Zr3Co3Zn2Hg (Amm2)

This crystal was derived from ZrCoZn (P-62m) by replacing 33.3% of the Zn by Hg in an ordered pattern.

How was it computed?
Structure relaxed by PBEsol in our DFT code. Relaxed separately: the machine-learned potential MACE-MPA-0 and r2SCAN (our DFT code).

Computing times, on virtual CPUs of a shared AMD EPYC server
Method | k-points | One run
PBEsol (our DFT code) | 5×5×9 | 2.3 min on 1 CPU
r2SCAN (our DFT code) | 5×5×9 | 2.1 min on 1 CPU
HSE06 (our DFT code) | 5×5×9 | 4.3 min on 12 CPUs
MACE-MPA-0 | n/a | under 1 s on 1 CPU
PBEsol+DMFT (w2dynamics) | 10×6×6 | not given
One run is the wall time to compute the 9-atom cell from scratch, at fixed geometry with those k-points, plus any analysis of its bands, orbitals and charges, which differs between methods. DMFT's k-points and times are for primitive cells, which can have fewer atoms, and one run covers its bands and all the iterations of its loop.

The density of states is a broadened average over interpolated bands, and can be 20% or more from the value at the Fermi level itself. The spins were started parallel, and another order may lie lower.

Where are the atoms?
The crystal is orthorhombic (Amm2). Its primitive cell in extended XYZ format, in Å:
9
Lattice="6.9067 0 0 -3.4534 6.0645 0 0 0 3.3395" pbc="T T T"
Co 0.194 0 0
Co -0.036 4.007 1.67
Co 3.417 2.058 1.67
Hg 5.118 0 1.67
Zn 0.868 1.629 1.67
Zn 4.321 4.435 1.67
Zr 2.661 0 0
Zr 2.09 3.52 0
Zr -1.364 2.545 0

What does the calculation predict?
Property | Method and value
Formation energy (eV/atom) | PBEsol gives −0.299, MACE-MPA-0 gives −0.269
Spin moment per atom (μB) | PBEsol gives 0.03, r2SCAN gives 0.14
Volume per atom (Å³) | PBEsol gives 15.54, MACE-MPA-0 gives 16.34
Bulk modulus (GPa) | PBEsol gives 149, MACE-MPA-0 gives 127
Density of states within 0.4 eV of E_F (states/eV per atom) | PBEsol gives 0.82, r2SCAN gives 0.75
Shear modulus (GPa) | PBEsol gives 47, MACE-MPA-0 gives 45

It has no band gap in PBEsol, and the states at the Fermi level are mainly Co d and Zr d. OFR2 in the program VASP has no result, as it failed a test of convergence. Dynamical mean-field theory (PBEsol+DMFT in w2dynamics; U = 7.3 eV and J = 0.88 eV on Co d) describes the paramagnet at 600 K. Such results depend on U and J. The paramagnet is a Fermi liquid. It has a mass enhancement of 1.3 and no large unscreened d moment.

What is known of its stability?
At 0 K, PBEsol finds no imaginary vibration at the zone centre. Its PBEsol energy of mixing from ZrCoZn and ZrCoHg in the P-62m structure is −10 meV/atom.